Relaxed structures from a DFT study of a vacancy on N's site in AlN (P63mc)

They can include metastable forms, forms that only their symmetry keeps from distorting, and reference structures, such as a clean host or a free molecule. Many lattices were held, and may come from another functional.

A supercell with the defect (36 Al and 35 N atoms, charge +1), relaxed in r2SCAN:
71
Lattice="9.3154 0 0 4.6577 8.0673 0 0 0 9.952" pbc="T T T"
Al 3.112 1.799 0.003
Al 6.202 1.799 0.003
Al 4.657 4.481 0.004
Al 7.753 4.484 0.003
Al 10.876 4.484 0.002
Al 6.208 7.161 0.003
Al 9.315 7.17 0.005
Al 12.422 7.161 0.003
N 3.097 1.797 1.904
N 6.216 1.797 1.904
N 4.657 4.481 1.905
N 7.761 4.473 1.904
N 10.868 4.473 1.904
N 6.202 7.174 1.904
N 9.315 7.17 1.906
N 12.427 7.174 1.904
Al 1.592 0.872 2.509
Al 4.657 0.891 2.5
Al 7.721 0.872 2.509
Al 3.11 3.588 2.503
Al 6.203 3.588 2.503
Al 9.315 3.631 2.508
Al 4.657 6.267 2.503
Al 7.766 6.276 2.5
Al 10.863 6.276 2.5
N 1.544 0.9 4.386
N 4.657 0.897 4.393
N 7.77 0.9 4.386
N 3.104 3.585 4.396
N 6.209 3.585 4.396
N 9.315 3.576 4.386
N 4.657 6.274 4.396
N 7.761 6.274 4.393
N 10.868 6.274 4.393
Al 3.109 1.797 4.988
Al 6.204 1.797 4.989
Al 9.315 1.792 4.995
Al 4.657 4.481 4.989
Al 7.755 4.483 4.988
Al 10.874 4.483 4.988
Al 6.207 7.163 4.989
Al 9.315 7.17 4.988
Al 12.422 7.163 4.989
N 3.103 1.791 6.885
N 6.211 1.791 6.885
N 9.315 1.792 6.895
N 4.657 4.481 6.884
N 7.764 4.481 6.884
N 10.865 4.481 6.885
N 6.21 7.173 6.885
N 9.315 7.17 6.884
N 12.419 7.173 6.885
Al 1.557 0.893 7.467
Al 4.657 0.894 7.472
Al 7.757 0.893 7.467
Al 3.106 3.586 7.471
Al 6.208 3.586 7.471
Al 9.314 3.591 7.467
Al 4.657 6.272 7.471
Al 7.764 6.275 7.472
Al 10.865 6.275 7.472
N 1.552 0.896 9.386
N 4.657 0.896 9.373
N 7.762 0.896 9.386
N 3.104 3.585 9.37
N 6.21 3.585 9.37
N 9.314 3.585 9.386
N 4.657 6.274 9.37
N 7.762 6.274 9.374
N 10.868 6.274 9.374
Al 9.314 1.792 9.869

A supercell with the defect (96 Al and 95 N atoms, charge +1), relaxed in r2SCAN:
191
Lattice="12.4205 0 0 6.2102 10.7565 0 0 0 14.928" pbc="T T T"
Al 3.115 1.799 0.001
Al 6.21 1.794 0.004
Al 9.306 1.799 0
Al 4.661 4.484 0.004
Al 7.76 4.484 0.004
Al 10.858 4.487 0.001
Al 13.983 4.487 0.001
Al 6.21 7.167 0.005
Al 9.314 7.17 0.004
Al 12.42 7.173 0.005
Al 15.527 7.17 0.004
Al 7.762 9.849 0.001
Al 17.079 9.849 0.001
Al 10.869 9.859 0.005
Al 13.972 9.859 0.005
N 3.096 1.798 1.901
N 6.21 1.794 1.904
N 9.324 1.798 1.901
N 4.656 4.481 1.905
N 7.763 4.481 1.905
N 10.869 4.472 1.902
N 13.972 4.471 1.902
N 6.21 7.172 1.905
N 9.314 7.17 1.905
N 12.42 7.168 1.906
N 15.527 7.17 1.904
N 7.755 9.865 1.902
N 10.865 9.861 1.906
N 13.975 9.861 1.906
N 17.087 9.865 1.902
Al 1.594 0.872 2.506
Al 4.664 0.893 2.498
Al 7.757 0.894 2.498
Al 10.827 0.873 2.507
Al 3.113 3.59 2.501
Al 6.21 3.588 2.497
Al 9.308 3.59 2.501
Al 12.42 3.633 2.506
Al 4.66 6.274 2.497
Al 7.762 6.274 2.497
Al 10.866 6.281 2.497
Al 13.974 6.282 2.497
Al 6.211 8.955 2.501
Al 9.32 8.959 2.497
Al 12.42 8.964 2.496
Al 15.52 8.96 2.497
N 1.545 0.901 4.381
N 4.655 0.898 4.392
N 7.766 0.898 4.392
N 10.876 0.901 4.382
N 3.105 3.586 4.393
N 6.211 3.586 4.394
N 9.316 3.586 4.394
N 12.421 3.576 4.381
N 4.658 6.275 4.394
N 7.763 6.275 4.394
N 10.869 6.272 4.392
N 13.973 6.272 4.392
N 6.211 8.964 4.394
N 9.313 8.966 4.392
N 12.421 8.964 4.393
N 15.528 8.966 4.392
Al 3.11 1.797 4.99
Al 6.21 1.794 4.987
Al 9.31 1.798 4.99
Al 12.42 1.793 4.994
Al 4.66 4.483 4.988
Al 7.76 4.483 4.988
Al 10.861 4.484 4.99
Al 13.98 4.484 4.99
Al 6.21 7.168 4.988
Al 9.314 7.17 4.986
Al 12.42 7.172 4.987
Al 15.526 7.17 4.987
Al 7.761 9.853 4.99
Al 10.868 9.859 4.987
Al 13.972 9.86 4.987
Al 17.08 9.853 4.99
N 3.101 1.791 6.882
N 6.21 1.792 6.882
N 9.318 1.791 6.883
N 12.42 1.792 6.884
N 4.656 4.481 6.884
N 7.763 4.481 6.884
N 10.87 4.479 6.882
N 13.969 4.479 6.882
N 6.21 7.172 6.884
N 9.315 7.171 6.882
N 12.42 7.17 6.882
N 15.524 7.171 6.882
N 7.762 9.863 6.883
N 10.867 9.86 6.882
N 13.973 9.86 6.883
N 17.078 9.863 6.883
Al 1.553 0.896 7.482
Al 4.658 0.895 7.475
Al 7.762 0.895 7.475
Al 10.868 0.896 7.482
Al 3.105 3.585 7.476
Al 6.21 3.585 7.474
Al 9.315 3.586 7.476
Al 12.42 3.586 7.482
Al 4.657 6.275 7.474
Al 7.763 6.275 7.474
Al 10.868 6.276 7.475
Al 13.972 6.275 7.475
Al 6.21 8.963 7.476
Al 9.316 8.964 7.475
Al 12.42 8.964 7.474
Al 15.524 8.964 7.475
N 1.552 0.897 9.38
N 4.657 0.897 9.373
N 7.764 0.897 9.373
N 10.87 0.897 9.38
N 3.105 3.585 9.374
N 6.211 3.586 9.372
N 9.317 3.586 9.374
N 12.421 3.584 9.38
N 4.658 6.275 9.372
N 7.764 6.275 9.372
N 10.868 6.274 9.373
N 13.973 6.274 9.373
N 6.211 8.965 9.374
N 9.315 8.965 9.373
N 12.421 8.964 9.372
N 15.527 8.965 9.373
Al 3.107 1.793 9.962
Al 6.21 1.793 9.96
Al 9.313 1.793 9.962
Al 12.42 1.793 9.967
Al 4.659 4.482 9.959
Al 7.762 4.483 9.959
Al 10.866 4.484 9.962
Al 13.975 4.483 9.962
Al 6.21 7.17 9.959
Al 9.315 7.171 9.96
Al 12.42 7.172 9.96
Al 15.526 7.171 9.96
Al 7.763 9.858 9.962
Al 10.868 9.86 9.961
Al 13.972 9.86 9.96
Al 17.077 9.858 9.962
N 3.105 1.792 11.864
N 6.21 1.792 11.86
N 9.314 1.792 11.864
N 12.42 1.792 11.877
N 4.657 4.482 11.859
N 7.762 4.482 11.859
N 10.867 4.482 11.865
N 13.973 4.482 11.865
N 6.21 7.17 11.859
N 9.315 7.171 11.86
N 12.42 7.171 11.861
N 15.525 7.17 11.86
N 7.763 9.859 11.865
N 10.867 9.86 11.861
N 13.973 9.86 11.861
N 17.077 9.859 11.864
Al 1.559 0.892 12.436
Al 4.661 0.895 12.446
Al 7.76 0.895 12.446
Al 10.861 0.892 12.436
Al 3.109 3.588 12.445
Al 6.21 3.586 12.445
Al 9.312 3.588 12.445
Al 12.42 3.593 12.437
Al 4.658 6.274 12.445
Al 7.762 6.274 12.445
Al 10.867 6.278 12.446
Al 13.973 6.278 12.446
Al 6.21 8.96 12.445
Al 9.318 8.962 12.446
Al 12.421 8.964 12.446
Al 15.523 8.962 12.446
N 4.657 0.897 14.348
N 7.764 0.897 14.348
N 3.106 3.586 14.346
N 6.211 3.586 14.346
N 9.315 3.586 14.346
N 4.658 6.275 14.346
N 7.764 6.275 14.346
N 10.869 6.274 14.348
N 13.973 6.274 14.348
N 6.211 8.963 14.346
N 9.315 8.965 14.348
N 12.421 8.964 14.348
N 15.526 8.965 14.348
N 1.554 0.896 14.36
N 10.867 0.896 14.359
N 12.421 3.587 14.36
Al 12.42 1.793 14.836

A supercell with the defect (36 Al and 35 N atoms, charge +1), relaxed in HSE06 with r2SCAN's correction to the forces for the k-mesh:
71
Lattice="9.3133 0 0 4.6567 8.0656 0 0 0 9.9491" pbc="T T T"
Al 3.112 1.799 0.002
Al 6.202 1.799 0.002
Al 4.657 4.481 0.003
Al 7.752 4.484 0.002
Al 10.875 4.484 0.002
Al 6.207 7.16 0.002
Al 9.313 7.17 0.005
Al 12.42 7.16 0.002
N 3.094 1.795 1.903
N 6.214 1.795 1.903
N 4.654 4.479 1.904
N 7.758 4.47 1.903
N 10.863 4.469 1.903
N 6.199 7.171 1.903
N 9.311 7.167 1.906
N 12.423 7.172 1.903
Al 1.593 0.872 2.509
Al 4.656 0.892 2.498
Al 7.72 0.872 2.509
Al 3.11 3.588 2.502
Al 6.203 3.588 2.502
Al 9.313 3.633 2.509
Al 4.656 6.266 2.502
Al 7.765 6.275 2.498
Al 10.862 6.275 2.498
N 1.546 0.903 4.384
N 4.659 0.899 4.391
N 7.772 0.903 4.384
N 3.107 3.587 4.394
N 6.211 3.587 4.394
N 9.316 3.577 4.384
N 4.659 6.275 4.394
N 7.763 6.275 4.391
N 10.869 6.275 4.391
Al 3.109 1.798 4.986
Al 6.204 1.798 4.986
Al 9.313 1.793 4.995
Al 4.657 4.481 4.986
Al 7.754 4.483 4.986
Al 10.873 4.483 4.986
Al 6.207 7.163 4.986
Al 9.313 7.17 4.986
Al 12.42 7.163 4.986
N 3.1 1.789 6.882
N 6.208 1.789 6.882
N 9.311 1.79 6.894
N 4.654 4.479 6.881
N 7.761 4.478 6.882
N 10.861 4.478 6.882
N 6.207 7.169 6.882
N 9.311 7.167 6.882
N 12.415 7.169 6.882
Al 1.558 0.892 7.464
Al 4.656 0.894 7.469
Al 7.755 0.892 7.464
Al 3.106 3.585 7.468
Al 6.207 3.585 7.468
Al 9.313 3.592 7.464
Al 4.656 6.271 7.468
Al 7.763 6.274 7.469
Al 10.863 6.274 7.469
N 1.554 0.899 9.383
N 4.659 0.899 9.371
N 7.764 0.899 9.383
N 3.107 3.587 9.367
N 6.211 3.587 9.367
N 9.316 3.587 9.383
N 4.659 6.276 9.367
N 7.763 6.275 9.371
N 10.868 6.275 9.371
Al 9.313 1.793 9.861

A supercell with the defect (36 Al and 35 N atoms, charge +1), relaxed in PBEsol with r2SCAN's correction to the forces for the k-mesh:
71
Lattice="9.3391 0 0 4.6695 8.0879 0 0 0 9.9644" pbc="T T T"
Al 3.121 1.804 0.001
Al 6.219 1.805 0.001
Al 4.67 4.494 0.001
Al 7.773 4.497 0.001
Al 10.906 4.497 0.001
Al 6.224 7.179 0.001
Al 9.339 7.19 0.003
Al 12.454 7.179 0.001
N 3.103 1.8 1.906
N 6.231 1.8 1.906
N 4.667 4.491 1.907
N 7.779 4.482 1.906
N 10.894 4.482 1.906
N 6.215 7.19 1.906
N 9.336 7.187 1.909
N 12.458 7.19 1.906
Al 1.591 0.878 2.508
Al 4.669 0.894 2.501
Al 7.748 0.878 2.508
Al 3.119 3.598 2.505
Al 6.219 3.598 2.505
Al 9.338 3.635 2.508
Al 4.669 6.283 2.505
Al 7.786 6.293 2.501
Al 10.891 6.293 2.501
N 1.55 0.906 4.391
N 4.672 0.902 4.399
N 7.794 0.906 4.391
N 3.116 3.597 4.402
N 6.228 3.597 4.402
N 9.342 3.586 4.391
N 4.672 6.293 4.402
N 7.785 6.293 4.399
N 10.899 6.293 4.399
Al 3.117 1.802 4.992
Al 6.222 1.803 4.993
Al 9.339 1.798 5.004
Al 4.67 4.493 4.993
Al 7.776 4.495 4.993
Al 10.902 4.495 4.993
Al 6.224 7.183 4.993
Al 9.339 7.19 4.993
Al 12.454 7.183 4.992
N 3.108 1.793 6.894
N 6.225 1.793 6.894
N 9.336 1.795 6.907
N 4.667 4.491 6.892
N 7.782 4.49 6.894
N 10.89 4.49 6.894
N 6.224 7.19 6.894
N 9.336 7.187 6.893
N 12.449 7.19 6.893
Al 1.561 0.895 7.477
Al 4.669 0.896 7.479
Al 7.777 0.895 7.477
Al 3.114 3.595 7.478
Al 6.224 3.595 7.478
Al 9.338 3.6 7.477
Al 4.669 6.289 7.478
Al 7.784 6.291 7.479
Al 10.893 6.291 7.479
N 1.559 0.901 9.401
N 4.672 0.902 9.385
N 7.785 0.901 9.401
N 3.116 3.597 9.381
N 6.229 3.597 9.381
N 9.342 3.597 9.401
N 4.672 6.293 9.381
N 7.785 6.293 9.385
N 10.899 6.293 9.385
Al 9.339 1.798 9.891
